Trigonal Ti3Zr3C4 from first principles

This crystal was built from Ti3V3C4 (P3m1; itself made from Ti3C2 by substitution) by replacing V by Zr.

Structure relaxed by LDA in a DFT program. Relaxed separately: the machine-learned potential MACE-MPA-0 and r2SCAN.

Computing times, on virtual CPUs of a shared Intel Xeon (Granite Rapids) server
Method | k-points | One run
LDA | 13×13×3 | 2.2 min on 1 CPU
r2SCAN | 13×13×3 | 75 s on 1 CPU
MACE-MPA-0 | n/a | under 1 s on 1 CPU
One run is the wall time to compute the 10-atom cell from scratch, at fixed geometry with those k-points, plus any analysis of its bands, orbitals and charges, which differs between methods.

A machine-learned potential finds that this structure, once disturbed, distorts and gains at least 42 meV per atom. The density of states is a broadened average over interpolated bands, and can be 20% or more from the value at the Fermi level itself. The formation energy's elemental references include diamond-cubic C.

The crystal is trigonal (P3m1). Its primitive cell in POSCAR format:
Ti3Zr3C4
1.0
3.155 0 0
-1.5775 2.7323 0
0 0 15.5872
C Ti Zr
4 3 3
Direct
0.6667 0.3333 0.9112
0.3333 0.6667 0.4238
0.6667 0.3333 0.5828
0.3333 0.6667 0.095
0.6667 0.3333 0.1585
0.3333 0.6667 0.6465
0 0 0.5016
0.3333 0.6667 0.8336
0.6667 0.3333 0.3456
0 0 0.0015

Property | LDA | MACE-MPA-0 | r2SCAN
Formation energy (eV/atom) | −0.718 | −0.673 | −0.810
Volume per atom (Å³) | 13.44 | 14.33 | 14.14
Density of states at E_F (states/eV per atom) | 0.27 | n/a | 0.26

It has no band gap in LDA, and the states at the Fermi level are mainly Ti d and Zr d.

At 0 K, MACE-MPA-0 finds it unstable, with imaginary vibration at the zone centre (down to 43i cm⁻¹).